Relaxed structures: MgZnSiO4

One point defect at a time was put into MgZnSiO4: Mg vacancy; Zn-on-Mg antisite; Si vacancy. The perfect cell has 28 atoms. Its lattice was held, and the atoms relaxed.

MgZnSiO4 (Pmc21), relaxed in r2SCAN+D3(BJ):
{"group": "Pmc2_1", "cell": {"a": 2.785, "b": 4.946, "c": 9.048}, "sites": [["Mg", "2b", 0.5, 0.2898, 0.1955], ["O", "2a", 0, 0.0835, 0.3242], ["O", "2a", 0, 0.4201, 0.669], ["O", "2b", 0.5, 0.0314, 0.5579], ["O", "2b", 0.5, 0.455, 0.4354], ["Si", "2a", 0, 0.2452, 0.5008], ["Zn", "2b", 0.5, 0.213, 0.8172]]}

A neutral Mg vacancy in MgZnSiO4 (Pmc21), 28-atom cell, spin-polarized, relaxed in r2SCAN:
27
Lattice="5.5885 0 0 2.7942 -4.9637 0 -2.7942 0 -9.096" pbc="T T T"
O -1.397 -0.118 -8.695
O 1.397 -0.111 -8.615
O -0.08 -1.927 -7.539
O 2.875 -1.927 -7.539
Mg 4.191 -3.497 -7.242
Zn -1.397 -0.643 -6.708
Zn 1.397 -1.302 -6.327
O 2.869 -4.623 -6.045
O 5.514 -4.623 -6.045
O 4.191 -2.77 -5.091
O 1.397 -2.752 -5.042
Si 2.808 -3.796 -4.492
Si 5.574 -3.796 -4.492
O 6.986 -4.807 -3.968
O 4.191 -4.842 -3.93
O 2.802 -2.909 -2.973
O 5.58 -2.909 -2.973
Mg 4.191 -1.468 -2.865
Mg 1.397 -1.476 -2.733
Zn 6.986 -3.939 -1.636
O -0.01 -0.448 -1.63
O 2.804 -0.448 -1.63
Zn 4.191 -3.922 -1.531
O 1.397 -2.271 -0.592
O 4.191 -2.241 -0.534
Si 2.806 -1.195 -0.035
Si 5.577 -1.195 -0.035

A neutral Mg vacancy in MgZnSiO4 (Pmc21), 28-atom cell, spin-polarized, relaxed in PBEsol (doubtful):
27
Lattice="5.6001 0 0 2.8 -4.9682 0 -2.8 0 -9.1029" pbc="T T T"
O -1.4 -0.094 -8.761
O 1.4 -0.077 -8.683
O -0.082 -1.851 -7.501
O 2.882 -1.851 -7.501
Mg 4.2 -3.454 -7.314
Zn -1.4 -0.55 -6.748
Zn 1.4 -1.266 -6.259
O 2.883 -4.553 -6.097
O 5.517 -4.553 -6.097
O 1.4 -2.704 -4.959
O 4.2 -2.741 -5.02
Si 2.808 -3.802 -4.49
Si 5.592 -3.802 -4.49
O 4.2 -4.878 -3.984
O 7 -4.844 -4.029
O 2.815 -2.989 -2.908
O 5.585 -2.989 -2.908
Mg 4.2 -1.509 -2.923
Mg 1.4 -1.529 -2.819
O -0.014 -0.529 -1.674
O 2.814 -0.529 -1.674
Zn 7 -3.983 -1.595
Zn 4.2 -3.955 -1.535
O 1.4 -2.315 -0.513
O 4.2 -2.277 -0.452
Si 2.809 -1.197 -0.044
Si 5.591 -1.197 -0.044

A neutral Mg vacancy in MgZnSiO4 (Pmc21), 28-atom cell, spin-polarized, relaxed in r2SCAN+D3(BJ):
27
Lattice="5.5699 0 0 2.7849 -4.9461 0 -2.7849 0 -9.0477" pbc="T T T"
O -1.392 -0.112 -8.667
O 1.392 -0.102 -8.596
O -0.076 -1.893 -7.477
O 2.861 -1.893 -7.477
Mg 4.177 -3.461 -7.238
Zn -1.392 -0.606 -6.672
Zn 1.392 -1.26 -6.258
O 2.863 -4.554 -6.04
O 5.492 -4.554 -6.04
O 1.392 -2.703 -4.972
O 4.177 -2.717 -5.016
Si 2.797 -3.771 -4.47
Si 5.558 -3.771 -4.47
O 6.962 -4.799 -3.981
O 4.177 -4.838 -3.938
O 2.795 -2.939 -2.92
O 5.56 -2.939 -2.92
Mg 4.177 -1.487 -2.906
Mg 1.392 -1.499 -2.753
Zn 6.962 -3.953 -1.609
O -0.009 -0.491 -1.64
O 2.794 -0.491 -1.64
Zn 4.177 -3.925 -1.53
O 1.392 -2.292 -0.547
O 4.177 -2.261 -0.495
Si 2.799 -1.206 -0.037
Si 5.556 -1.206 -0.037

A neutral Zn-on-Mg antisite in MgZnSiO4 (Pmc21), 28-atom cell, relaxed in r2SCAN:
28
Lattice="5.5885 0 0 2.7942 -4.9637 0 -2.7942 0 -9.096" pbc="T T T"
O -1.397 -0.183 -8.575
O 1.397 -0.169 -8.56
O -0.005 -2.092 -7.57
O 2.8 -2.092 -7.57
Zn 1.397 -3.547 -7.435
Mg 4.191 -3.538 -7.283
Zn 1.397 -1.101 -6.237
Zn 4.191 -1.037 -6.174
O 2.803 -4.567 -6.116
O 5.58 -4.567 -6.116
O 1.397 -2.693 -5.093
O 4.191 -2.703 -5.141
Si 2.792 -3.739 -4.532
Si 5.591 -3.739 -4.532
O 4.191 -4.781 -3.993
O 6.986 -4.796 -4.001
O 2.799 -2.865 -3.007
O 5.584 -2.865 -3.007
Mg 1.397 -1.434 -2.78
Mg 4.191 -1.425 -2.759
Zn 4.191 -3.9 -1.708
Zn 6.986 -3.898 -1.662
O -0.001 -0.405 -1.591
O 2.795 -0.405 -1.591
O 1.397 -2.25 -0.6
O 4.191 -2.254 -0.605
Si 2.799 -1.223 -0.005
Si 5.583 -1.223 -0.005

A neutral Zn-on-Mg antisite in MgZnSiO4 (Pmc21), 28-atom cell, relaxed in PBEsol:
28
Lattice="5.6001 0 0 2.8 -4.9682 0 -2.8 0 -9.1029" pbc="T T T"
O -1.4 -0.173 -8.59
O 1.4 -0.16 -8.579
O -0.003 -2.083 -7.565
O 2.803 -2.083 -7.565
Zn 1.4 -3.547 -7.441
Mg 4.2 -3.534 -7.303
Zn 1.4 -1.1 -6.238
Zn 4.2 -1.032 -6.167
O 2.808 -4.564 -6.132
O 5.592 -4.564 -6.132
O 1.4 -2.686 -5.083
O 4.2 -2.698 -5.135
Si 2.798 -3.744 -4.535
Si 5.602 -3.744 -4.535
O 4.2 -4.794 -4.01
O 7 -4.81 -4.016
O 2.805 -2.882 -2.996
O 5.595 -2.882 -2.996
Mg 1.4 -1.443 -2.795
Mg 4.2 -1.434 -2.769
Zn 4.2 -3.909 -1.698
Zn 7 -3.906 -1.655
O 0 -0.411 -1.602
O 2.8 -0.411 -1.602
O 1.4 -2.258 -0.589
O 4.2 -2.26 -0.6
Si 2.806 -1.221 -0.005
Si 5.594 -1.221 -0.005

A neutral Zn-on-Mg antisite in MgZnSiO4 (Pmc21), 28-atom cell, relaxed in r2SCAN+D3(BJ):
28
Lattice="5.5699 0 0 2.7849 -4.9461 0 -2.7849 0 -9.0477" pbc="T T T"
O -1.392 -0.164 -8.552
O 1.392 -0.15 -8.538
O -0.005 -2.056 -7.51
O 2.79 -2.056 -7.51
Zn 1.392 -3.518 -7.405
Mg 4.177 -3.507 -7.267
Zn 1.392 -1.077 -6.186
O 2.792 -4.523 -6.102
O 5.562 -4.523 -6.102
Zn 4.177 -1.02 -6.133
O 4.177 -2.677 -5.088
O 1.392 -2.665 -5.038
Si 2.783 -3.726 -4.508
Si 5.572 -3.726 -4.508
O 4.177 -4.782 -3.995
O 6.962 -4.795 -4.001
O 2.79 -2.884 -2.97
O 5.565 -2.884 -2.97
Mg 1.392 -1.449 -2.788
Mg 4.177 -1.44 -2.763
Zn 4.177 -3.905 -1.679
Zn 6.962 -3.902 -1.64
O -0.001 -0.431 -1.601
O 2.786 -0.431 -1.601
O 1.392 -2.26 -0.57
O 4.177 -2.261 -0.579
Si 2.79 -1.218 -0.007
Si 5.565 -1.218 -0.007

A neutral Si vacancy in MgZnSiO4 (Pmc21), 28-atom cell, spin-polarized, relaxed in r2SCAN:
27
Lattice="5.5885 0 0 2.7942 -4.9637 0 -2.7942 0 -9.096" pbc="T T T"
O 1.118 -4.946 -8.714
O 4.47 -4.946 -8.714
Mg 1.409 -3.387 -7.497
Mg 4.18 -3.387 -7.497
O 2.794 -1.873 -7.395
O 0 -1.985 -7.227
O 2.794 -4.344 -6.24
O 5.588 -4.317 -6.198
Zn 1.413 -0.93 -6.16
Zn 4.175 -0.93 -6.16
O 1.407 -2.594 -4.912
O 4.181 -2.594 -4.912
Si 2.794 -3.736 -4.548
Si 5.588 -3.742 -4.545
O 4.182 -4.87 -4.185
O 6.995 -4.87 -4.185
O 2.794 -3.078 -2.882
O 5.588 -3.105 -2.922
Mg 1.387 -1.582 -2.928
Mg 4.202 -1.582 -2.928
O 2.794 -0.479 -1.914
O 0 -0.648 -1.745
Zn 4.16 -4.05 -1.531
Zn 7.017 -4.05 -1.531
O 4.394 -2.463 -0.384
O 6.783 -2.463 -0.384
Si 5.588 -1.255 -0.019

A neutral Si vacancy in MgZnSiO4 (Pmc21), 28-atom cell, spin-polarized, relaxed in r2SCAN+D3(BJ):
27
Lattice="5.5699 0 0 2.7849 -4.9461 0 -2.7849 0 -9.0477" pbc="T T T"
O 1.119 -4.929 -8.666
O 4.451 -4.929 -8.666
Mg 1.401 -3.372 -7.456
Mg 4.169 -3.372 -7.456
O 2.785 -1.869 -7.358
O 0 -1.966 -7.206
O 2.785 -4.326 -6.209
O 5.57 -4.305 -6.17
Zn 1.407 -0.925 -6.131
Zn 4.163 -0.925 -6.131
O 1.399 -2.582 -4.888
O 4.171 -2.582 -4.888
Si 2.785 -3.724 -4.523
Si 5.57 -3.731 -4.521
O 4.168 -4.856 -4.159
O 6.971 -4.856 -4.159
O 2.785 -3.068 -2.865
O 5.57 -3.097 -2.898
Mg 1.383 -1.579 -2.909
Mg 4.186 -1.579 -2.909
O 2.785 -0.488 -1.891
O 0 -0.644 -1.738
Zn 4.148 -4.036 -1.52
Zn 6.992 -4.036 -1.52
O 4.363 -2.447 -0.385
O 6.776 -2.447 -0.385
Si 5.57 -1.253 -0.021
